Relaxed structures: Fe2IrNi5

In Fe2IrNi5 at 8 GPa, every Ni atom was replaced by Cu or Pd. Each began in the structure of Fe2IrNi5, and the atoms and the lattice relaxed at 8 GPa within its symmetry.

Fe2IrCu5 (I4/mmm), at 8 GPa, spin-polarized, relaxed in PBE (VASP):
{"group": "I4/mmm", "cell": {"a": 5.119, "c": 7.296}, "sites": [["Cu", "2a", 0, 0, 0], ["Cu", "8f", 0.25, 0.25, 0.25], ["Fe", "4c", 0, 0.5, 0], ["Ir", "2b", 0, 0, 0.5]]}

Fe2IrPd5 (I4/mmm), at 8 GPa, spin-polarized, relaxed in PBE (VASP):
{"group": "I4/mmm", "cell": {"a": 5.378, "c": 7.728}, "sites": [["Fe", "4c", 0, 0.5, 0], ["Ir", "2b", 0, 0, 0.5], ["Pd", "2a", 0, 0, 0], ["Pd", "8f", 0.25, 0.25, 0.25]]}
